Computed properties of Li4In3GaSe8 (R3m)

This crystal was built from LiInSe2 (R3m; itself made from CdS by substitution) by replacing 25% of the In by Ga in an ordered pattern.

Structure relaxed by PBE in the program GPAW. Relaxed separately: the machine-learned potential MACE-MPA-0+D3(BJ).

Computing times, on virtual CPUs of a shared server
Method | k-points | One run
PBE (GPAW) | 4×4×4 | 3.1 min on 6 CPUs
MACE-MPA-0+D3(BJ) | n/a | under 1 s on 1 CPU
One run is the wall time to compute the 16-atom cell from scratch, at fixed geometry with those k-points, plus any analysis of its bands, orbitals and charges, which differs between methods.

data_Li4In3GaSe8
_symmetry_space_group_name_H-M 'R3m'
_symmetry_Int_Tables_number 160
_cell_length_a 8.367
_cell_length_b 8.367
_cell_length_c 20.839
_cell_angle_alpha 90
_cell_angle_beta 90
_cell_angle_gamma 120
loop_
_atom_site_label
_atom_site_fract_x
_atom_site_fract_y
_atom_site_fract_z
Li1 0.3294 0.1647 0.1546
Li2 0 0 0.4894
Se1 0.5002 0.0004 0.132
Se2 0 0 0.1195
Se3 0.3452 0.1726 0.2887
Se4 0 0 0.6205
Ga1 0 0 0.0077
In1 0.5004 0.0007 0.0123

Li has 4 Se at 2.47 to 2.80 Å; In has 4 Se at 2.49 to 2.73 Å; Ga has 4 Se at 2.33 to 2.57 Å.

At 0 K, MACE-MPA-0+D3(BJ) finds no imaginary vibration at the zone centre.

Method | Band gap (eV) | Formation energy (eV/atom) | Volume per atom (Å³) | Bulk modulus (GPa)
PBE | 0.13 | −0.812 | 26.32 | n/a
MACE-MPA-0+D3(BJ) | n/a | −0.827 | 24.92 | 37

The PBE gap is so narrow that the bands may be crossed or inverted.